Relaxed structures: WPt6Ag

One point defect at a time was put into WPt6Ag: W vacancy; Pt vacancy (next to 8 Pt and 4 W). The perfect cell has 32 atoms. Its lattice was held, and the atoms relaxed.

WPt6Ag (P4/mmm), relaxed in MS-B86bl (VASP):
{"group": "P4/mmm", "cell": {"a": 3.952, "c": 7.756}, "sites": [["Ag", "1b", 0, 0, 0.5], ["Pt", "1c", 0.5, 0.5, 0], ["Pt", "1d", 0.5, 0.5, 0.5], ["Pt", "4i", 0, 0.5, 0.2396], ["W", "1a", 0, 0, 0]]}

A neutral W vacancy in WPt6Ag (P4/mmm), 32-atom cell, relaxed in r2SCAN (our DFT code):
{"group": "I4/mmm", "cell": {"a": 7.967, "c": 15.556}, "sites": [["Ag", "4d", 0, 0.5, 0.25], ["Ag", "4e", 0, 0, 0.2477], ["Pt", "8f", 0.25, 0.25, 0.25], ["Pt", "8h", 0.2486, 0.2486, 0.5], ["Pt", "16n", 0, 0.2499, 0.1183], ["Pt", "16n", 0, 0.2504, 0.3799], ["W", "2b", 0, 0, 0.5], ["W", "4c", 0, 0.5, 0]]}

A neutral W vacancy in WPt6Ag (P4/mmm), 32-atom cell, relaxed in PBEsol (our DFT code):
{"group": "I4/mmm", "cell": {"a": 7.907, "c": 15.522}, "sites": [["Ag", "4d", 0, 0.5, 0.25], ["Ag", "4e", 0, 0, 0.2481], ["Pt", "8f", 0.25, 0.25, 0.25], ["Pt", "8h", 0.249, 0.249, 0.5], ["Pt", "16n", 0, 0.2495, 0.1189], ["Pt", "16n", 0, 0.2506, 0.3794], ["W", "2b", 0, 0, 0.5], ["W", "4c", 0, 0.5, 0]]}

A neutral W vacancy in WPt6Ag (P4/mmm), 32-atom cell, relaxed in MS-B86bl (VASP):
{"group": "I4/mmm", "cell": {"a": 7.905, "c": 15.512}, "sites": [["Ag", "4d", 0, 0.5, 0.25], ["Ag", "4e", 0, 0, 0.2482], ["Pt", "8f", 0.25, 0.25, 0.25], ["Pt", "8h", 0.2491, 0.2491, 0.5], ["Pt", "16n", 0, 0.2494, 0.1187], ["Pt", "16n", 0, 0.2507, 0.3796], ["W", "2b", 0, 0, 0.5], ["W", "4c", 0, 0.5, 0]]}

A neutral Pt vacancy (next to 8 Pt and 4 W) in WPt6Ag (P4/mmm), 32-atom cell, relaxed in r2SCAN (our DFT code):
{"group": "I4/mmm", "cell": {"a": 7.967, "c": 15.556}, "sites": [["Ag", "8f", 0.25, 0.25, 0.25], ["Pt", "2b", 0, 0, 0.5], ["Pt", "4c", 0, 0.5, 0], ["Pt", "4d", 0, 0.5, 0.25], ["Pt", "4e", 0, 0, 0.2478], ["Pt", "16n", 0, 0.2409, 0.1136], ["Pt", "16n", 0, 0.2514, 0.3802], ["W", "8h", 0.249, 0.249, 0]]}

A neutral Pt vacancy (next to 8 Pt and 4 W) in WPt6Ag (P4/mmm), 32-atom cell, relaxed in PBEsol (our DFT code):
{"group": "I4/mmm", "cell": {"a": 7.907, "c": 15.522}, "sites": [["Ag", "8f", 0.25, 0.25, 0.25], ["Pt", "2a", 0, 0, 0], ["Pt", "4c", 0, 0.5, 0], ["Pt", "4d", 0, 0.5, 0.25], ["Pt", "4e", 0, 0, 0.2519], ["Pt", "16n", 0, 0.2416, 0.3852], ["Pt", "16n", 0, 0.2514, 0.1203], ["W", "8h", 0.2488, 0.2488, 0.5]]}

A neutral Pt vacancy (next to 8 Pt and 4 W) in WPt6Ag (P4/mmm), 32-atom cell, relaxed in MS-B86bl (VASP):
{"group": "I4/mmm", "cell": {"a": 7.905, "c": 15.512}, "sites": [["Ag", "8f", 0.25, 0.25, 0.25], ["Pt", "2a", 0, 0, 0], ["Pt", "4c", 0, 0.5, 0], ["Pt", "4d", 0, 0.5, 0.25], ["Pt", "4e", 0, 0, 0.2518], ["Pt", "16n", 0, 0.2416, 0.3852], ["Pt", "16n", 0, 0.2515, 0.1201], ["W", "8h", 0.2487, 0.2487, 0.5]]}
